K3NaIn2Al2 (P-4m2)

K3NaIn2Al2 was modelled from Na2InGa (F-43m; itself made from LiIn by substitution) by replacing Ga by Al, then replacing 75% of the Na by K in an ordered pattern.

We optimised the atoms and lattice with plane-wave PBEsol in VASP, keeping the symmetry. For comparison we relaxed it with the machine-learned potential PET-MAD-S 1.6.

Computing times, on virtual CPUs of a shared server
Method | k-points | One run
PBEsol (VASP) | 8×8×5 | 3.9 min on 1 CPU
PET-MAD-S 1.6 | n/a | under 1 s on 1 CPU
One run is the wall time to compute the 8-atom cell from scratch, at fixed geometry with those k-points, plus any analysis of its bands, orbitals and charges, which differs between methods.

The density of states is a broadened average over interpolated bands, and can be 20% or more from the value at the Fermi level itself.

The crystal is tetragonal (P-4m2). Its primitive cell in POSCAR format:
K3NaIn2Al2
1.0
3.7769 0 3.7769
3.7769 0 -3.7769
0 7.6024 0
K Na Al In
3 1 2 2
Direct
0 0 0.5016
0.5 0.5 0.9984
0.5 0 0.25
0 0.5 0.75
0.5 0 0.75
0 0.5 0.25
0 0 0.9854
0.5 0.5 0.5146

Property | PBEsol | PET-MAD-S 1.6
Formation energy (eV/atom) | 0.108 | 0.020
Volume per atom (Å³) | 27.11 | 27.89
Bulk modulus (GPa) | n/a | 23
Density of states within 0.4 eV of E_F (states/eV per atom) | 0.20 | n/a

It has no band gap in PBEsol.

At 0 K, PET-MAD-S 1.6 finds no imaginary vibration in a supercell of 64 atoms. In PBEsol it is unstable against its elements.